Orthorhombic RhNiAgAl3 from first principles

The starting structure is that of NiAl (Cmmm), with 1/3 of the Ni replaced by Rh and 1/3 of the Ni replaced by Ag in one ordered arrangement.

Structure relaxed by r2SCAN in the program VASP. Relaxed separately: the machine-learned potential MACE-MPA-0 and BEEF-vdW (VASP).

Computing times, on virtual CPUs of a shared Intel Xeon server
Method | k-points | One run
r2SCAN (VASP) | 12×9×9 | not given
r2SCAN (GPAW) | 12×9×9 | 4.7 min on 8 CPUs
BEEF-vdW (VASP) | 12×9×9 | not given
SCAN (VASP) | 12×9×9 | not given
MACE-MPA-0 | n/a | under 1 s on 1 CPU
One run is the wall time to compute the 6-atom cell from scratch, at fixed geometry with those k-points, plus any analysis of its bands, orbitals and charges, which differs between methods.

The properties listed below are for a state with no moment on Ni. BEEF-vdW is a GGA with nonlocal correlation for dispersion forces, fitted with surface chemistry in mind. The density of states is a broadened average over interpolated bands, and can be 20% or more from the value at the Fermi level itself.

Formation energy (eV/atom): r2SCAN gives −0.579, MACE-MPA-0 gives −0.560, BEEF-vdW gives −0.530
Volume per atom (Å³): r2SCAN gives 13.62, MACE-MPA-0 gives 13.92, BEEF-vdW gives 14.14
Bulk modulus (GPa): MACE-MPA-0 gives 147
Density of states at E_F (states/eV per atom): r2SCAN gives 0.34, BEEF-vdW gives 0.37

It has no band gap in r2SCAN, and the states at the Fermi level are mainly Rh d and Ni d. RPA@r2SCAN in the program VASP has no result, as it didn't converge within the allowed steps.

At 0 K, MACE-MPA-0 finds no imaginary vibration in a supercell of 12 atoms.

The crystal is orthorhombic (Amm2). Its primitive cell in fractional coordinates:
a, b, c = 2.969, 6.782, 6.782 Å; α, β, γ = 36.75°, 90°, 90°
Al 0 0.9923 0.9923
Al 0 0.325 0.325
Al 0 0.6824 0.6824
Ni 0.5 0.8351 0.8351
Rh 0.5 0.1622 0.1622
Ag 0.5 0.503 0.503